Relaxed structures: Sr2CuO2Cl

In Sr2CuO2Cl, one Cl atom in 4 was replaced by S or Br. All runs used one cell of 24 atoms, in which the atoms and the lattice relaxed.

Sr2CuO2Cl (R-3m), relaxed in PBEsol (VASP):
{"group": "R-3m", "cell": {"a": 3.987, "c": 27.297}, "sites": [["Cl", "3a", 0, 0, 0], ["Cu", "3b", 0, 0, 0.5], ["O", "6c", 0, 0, 0.4342], ["Sr", "6c", 0, 0, 0.2563]]}

Sr2CuO2Cl (R-3m), relaxed in PBEsol+U (our DFT code):
{"group": "R-3m", "cell": {"a": 3.968, "c": 27.422}, "sites": [["Cl", "3a", 0, 0, 0], ["Cu", "3b", 0, 0, 0.5], ["O", "6c", 0, 0, 0.4338], ["Sr", "6c", 0, 0, 0.2566]]}

S substituting for Cl in Sr2CuO2Cl (R-3m), 1 in 4, spin-polarized, relaxed in r2SCAN (our DFT code):
{"group": "R-3m", "cell": {"a": 8.009, "c": 27.546}, "sites": [["Cl", "9d", 0, 0.5, 0.5], ["Cu", "3a", 0, 0, 0], ["Cu", "9e", 0, 0.5, 0], ["O", "6c", 0, 0, 0.0647], ["O", "18h", 0.0037, 0.5019, 0.9356], ["S", "3b", 0, 0, 0.5], ["Sr", "6c", 0, 0, 0.2425], ["Sr", "18h", 0.0079, 0.504, 0.2404]]}

S substituting for Cl in Sr2CuO2Cl (R-3m), 1 in 4, spin-polarized, relaxed in PBEsol (VASP):
{"group": "R-3m", "cell": {"a": 7.957, "c": 27.379}, "sites": [["Cl", "9d", 0, 0.5, 0.5], ["Cu", "3a", 0, 0, 0], ["Cu", "9e", 0, 0.5, 0], ["O", "6c", 0, 0, 0.0651], ["O", "18h", 0.0034, 0.5017, 0.9352], ["S", "3b", 0, 0, 0.5], ["Sr", "6c", 0, 0, 0.2422], ["Sr", "18h", 0.0076, 0.5038, 0.2401]]}

Br substituting for Cl in Sr2CuO2Cl (R-3m), 1 in 4, relaxed in r2SCAN (our DFT code):
{"group": "R-3m", "cell": {"a": 8.04, "c": 27.693}, "sites": [["Br", "3b", 0, 0, 0.5], ["Cl", "9d", 0, 0.5, 0.5], ["Cu", "3a", 0, 0, 0], ["Cu", "9e", 0, 0.5, 0], ["O", "6c", 0, 0, 0.0647], ["O", "18h", 0.001, 0.5005, 0.9352], ["Sr", "6c", 0, 0, 0.2437], ["Sr", "18h", 0.0014, 0.5007, 0.7545]]}

Br substituting for Cl in Sr2CuO2Cl (R-3m), 1 in 4, relaxed in PBEsol (VASP):
{"group": "R-3m", "cell": {"a": 7.989, "c": 27.528}, "sites": [["Br", "3b", 0, 0, 0.5], ["Cl", "9d", 0, 0.5, 0.5], ["Cu", "3a", 0, 0, 0], ["Cu", "9e", 0, 0.5, 0], ["O", "6c", 0, 0, 0.0651], ["O", "18h", 0.0009, 0.5005, 0.9348], ["Sr", "6c", 0, 0, 0.2433], ["Sr", "18h", 0.0014, 0.5007, 0.755]]}

Br substituting for Cl in Sr2CuO2Cl (R-3m), 1 in 4, relaxed in PBEsol+U (our DFT code):
{"group": "R-3m", "cell": {"a": 7.951, "c": 27.655}, "sites": [["Br", "3b", 0, 0, 0.5], ["Cl", "9d", 0, 0.5, 0.5], ["Cu", "3a", 0, 0, 0], ["Cu", "9e", 0, 0.5, 0], ["O", "6c", 0, 0, 0.0655], ["O", "18h", 0.0009, 0.5004, 0.9343], ["Sr", "6c", 0, 0, 0.243], ["Sr", "18h", 0.0014, 0.5007, 0.7553]]}
